Relaxed structures: BN

A uniaxial stress strained BN along [1-100]. Positive strain is tensile. The atoms and the rest of the lattice relaxed, so that the only stress is the imposed one.

BN (P63/mmc), -1% uniaxial strain along [1-100], relaxed in rev-vdW-DF2 (VASP):
{"group": "Cmcm", "cell": {"a": 2.516, "b": 4.304, "c": 6.544}, "sites": [["B", "4c", 0, 0.0015, 0.75], ["N", "4c", 0, 0.3328, 0.25]]}

BN (P63/mmc), -2% uniaxial strain along [1-100], relaxed in rev-vdW-DF2 (VASP):
{"group": "Cmcm", "cell": {"a": 2.522, "b": 4.26, "c": 6.54}, "sites": [["B", "4c", 0, 0.0031, 0.75], ["N", "4c", 0, 0.3322, 0.25]]}

BN (P63/mmc), -3% uniaxial strain along [1-100], other dimensions held, relaxed in rev-vdW-DF2 (VASP):
{"group": "Cmcm", "cell": {"a": 2.51, "b": 4.217, "c": 6.548}, "sites": [["B", "4c", 0, 0.006, 0.75], ["N", "4c", 0, 0.3299, 0.25]]}
